Crystal record: CrScF5 (Immm)

CrScF5 was derived from CrGaF5 (Immm; itself made from NiAlF5 by substitution) by replacing Ga by Sc.

We optimised the atoms and lattice with plane-wave PBEsol in GPAW, keeping the symmetry. We then ran RPBE (VASP) on the result. For comparison we relaxed it with the machine-learned potential MACE-MPA-0.

Computing times, on virtual CPUs of a shared server
Method | k-points | One run
PBEsol (GPAW) | 11×11×11 | 3.2 min on 8 CPUs
RPBE (VASP) | 11×11×11 | not given
MACE-MPA-0 | n/a | under 1 s on 1 CPU
One run is the wall time to compute the 7-atom cell from scratch, at fixed geometry with those k-points, plus any analysis of its bands, orbitals and charges, which differs between methods.

A machine-learned potential finds that this structure, once disturbed, distorts and gains at least 37 meV per atom. The spins were started parallel, and another order may lie lower.

The crystal is orthorhombic (Immm). Its primitive cell in JSON:
{"lattice_angstrom": [[-1.9564, 3.2498, 3.9215], [1.9564, -3.2498, 3.9215], [1.9564, 3.2498, -3.9215]], "species": ["F", "F", "F", "F", "F", "Cr", "Sc"], "fractional": [[0.8105, 0.5, 0.3105], [0.1895, 0.5, 0.6895], [0.2439, 0.2439, 0.0], [0.7561, 0.7561, 0.0], [0.5, 0.0, 0.5], [0.0, 0.0, 0.0], [0.5, 0.5, 0.0]]}

Sc has 6 F at 1.96 to 2.02 Å; Cr has 6 F at 1.91 to 2.31 Å.

At 0 K, MACE-MPA-0 finds it unstable, with imaginary vibration at the zone centre (down to 166i cm⁻¹).

Property | Method and value
Band gap (eV) | PBEsol gives 0.14, RPBE gives 0.29
Spin moment per atom (μB) | PBEsol gives 0.57, RPBE gives 0.57
Volume per atom (Å³) | PBEsol gives 14.25, MACE-MPA-0 gives 15.26

The PBEsol gap is so narrow that the bands may be crossed or inverted.